Relaxed structures: Al8PAs3Sb4

The amount of Te in Al8PAs3Sb4 was varied, by putting it in place of one Sb atom (site 3 of 4) in cells of 48 and 16 atoms. In each cell the atoms and the lattice relaxed.

Te substituting for Sb (site 3 of 4) in Al8PAs3Sb4 (R3m), 8.33% Te, relaxed in r2SCAN (VASP):
48
Lattice="6.2498 -3.6083 0.0722 -6.2524 -3.6128 -0.0361 1.8469 -1.0663 -27.3936" pbc="T T T"
Al -0.124 -4.739 -27.143
Al 4.048 -4.745 -27.07
Al 1.957 -1.134 -27.143
Sb -2.216 -5.937 -26.155
Sb 1.946 -5.945 -26.119
Sb -0.122 -2.337 -26.143
Al -2.22 -5.938 -23.477
Al -0.131 -2.332 -23.47
Al 1.945 -5.941 -23.441
As -2.225 -3.529 -22.749
As 1.946 -3.531 -22.712
As 6.109 -3.528 -22.677
Al -2.241 -3.521 -20.28
Al 1.928 -3.521 -20.243
Al 6.094 -3.518 -20.208
As -0.163 -4.72 -19.51
As 4.005 -4.72 -19.474
As 1.921 -1.11 -19.51
Al -0.179 -4.711 -17.045
Al 3.988 -4.71 -17.011
Al 1.906 -1.101 -17.045
P 1.9 -5.912 -16.363
P -0.185 -2.301 -16.396
P 3.985 -2.301 -16.363
Al -2.282 -5.904 -14.036
Al 1.885 -5.904 -14
Al -0.2 -2.292 -14.033
As -2.289 -3.498 -13.276
As 1.878 -3.492 -13.252
As -0.202 -7.101 -13.24
Al -0.203 -7.09 -10.793
Al -2.298 -3.504 -10.829
Al 1.873 -3.489 -10.808
Sb -0.21 -4.678 -9.775
Sb 3.955 -4.691 -9.786
Sb 1.861 -1.09 -9.775
Al -4.232 -4.728 -7.177
Al 4.019 -4.728 -7.162
Al -0.109 -4.804 -7.141
Te -0.115 -2.341 -6.086
Sb 1.986 -5.942 -6.038
Sb 4.053 -2.36 -6.038
Al 2.159 -6.055 -3.374
Al 4.238 -2.454 -3.374
Al 0.109 -2.471 -3.327
Sb 0.071 -7.256 -2.393
Sb -2.018 -3.657 -2.429
Sb 2.184 -3.668 -2.344

Te substituting for Sb (site 3 of 4) in Al8PAs3Sb4 (R3m), 8.33% Te, relaxed in PBEsol (VASP):
48
Lattice="6.2528 -3.6101 0.0601 -6.2529 -3.6102 -0.0301 1.887 -1.0895 -27.3526" pbc="T T T"
Al -0.102 -4.75 -27.094
Al 1.978 -1.147 -27.094
Al 4.067 -4.755 -27.031
Sb 1.969 -5.958 -26.076
Sb -2.193 -5.946 -26.106
Sb -0.104 -2.347 -26.096
Al -2.195 -5.95 -23.425
Al 1.971 -5.955 -23.395
Al -0.108 -2.344 -23.419
As -2.201 -3.542 -22.71
As 1.971 -3.545 -22.681
As 6.135 -3.543 -22.65
Al -2.214 -3.536 -20.238
Al 1.957 -3.537 -20.209
Al 6.124 -3.535 -20.178
As -0.133 -4.735 -19.48
As 4.035 -4.737 -19.45
As 1.95 -1.127 -19.48
Al -0.146 -4.729 -17.012
Al 4.023 -4.729 -16.984
Al 1.938 -1.12 -17.012
P 1.935 -5.93 -16.351
P -0.152 -2.319 -16.378
P 4.019 -2.321 -16.351
Al 1.922 -5.924 -13.985
Al -0.165 -2.311 -14.011
Al 4.007 -2.313 -13.985
As -2.254 -3.517 -13.269
As -0.166 -7.12 -13.239
As 1.915 -3.513 -13.248
Al -0.167 -7.105 -10.795
Al -2.267 -3.523 -10.825
Al 1.913 -3.511 -10.807
Sb -0.176 -4.694 -9.774
Sb 3.997 -4.714 -9.783
Sb 1.893 -1.111 -9.774
Al -4.213 -4.736 -7.177
Al 4.038 -4.738 -7.161
Al -0.089 -4.814 -7.147
Te -0.097 -2.351 -6.081
Sb 2.002 -5.955 -6.036
Sb 4.074 -2.366 -6.036
Al 2.147 -6.047 -3.375
Al 4.227 -2.446 -3.375
Al 0.089 -2.458 -3.327
Sb 0.058 -7.245 -2.39
Sb -2.034 -3.648 -2.42
Sb 2.167 -3.658 -2.349

Te substituting for Sb (site 3 of 4) in Al8PAs3Sb4 (R3m), 25% Te, relaxed in r2SCAN (VASP):
16
Lattice="-2.0779 3.599 0 2.0779 3.599 0 -2.0779 -1.1997 -27.6682" pbc="T T T"
Al 0 2.399 -27.349
Sb -2.078 1.2 -26.351
Al -2.078 1.2 -23.669
As -2.078 3.599 -22.928
Al -2.078 3.599 -20.457
As 0 2.399 -19.709
Al 0 2.399 -17.247
P -2.078 1.2 -16.581
Al -2.078 1.2 -14.217
As -2.078 3.599 -13.447
Al -2.078 3.599 -11.003
Sb 0 2.399 -9.964
Al 0 2.399 -7.343
Te 0 4.799 -6.106
Al 0 4.799 -3.349
Sb -2.078 3.599 -2.373

Te substituting for Sb (site 3 of 4) in Al8PAs3Sb4 (R3m), 25% Te, relaxed in PBEsol (VASP):
16
Lattice="-2.0761 3.5959 0 2.0761 3.5959 0 -2.0761 -1.1986 -27.6172" pbc="T T T"
Al 0 2.397 -27.295
Sb -2.076 1.199 -26.296
Al -2.076 1.199 -23.617
As -2.076 3.596 -22.884
Al -2.076 3.596 -20.409
As 0 2.397 -19.671
Al 0 2.397 -17.205
P -2.076 1.199 -16.563
Al -2.076 1.199 -14.199
As -2.076 3.596 -13.436
Al -2.076 3.596 -10.993
Sb 0 2.397 -9.952
Al 0 2.397 -7.333
Te 0 4.794 -6.089
Al 0 4.794 -3.345
Sb -2.076 3.596 -2.364
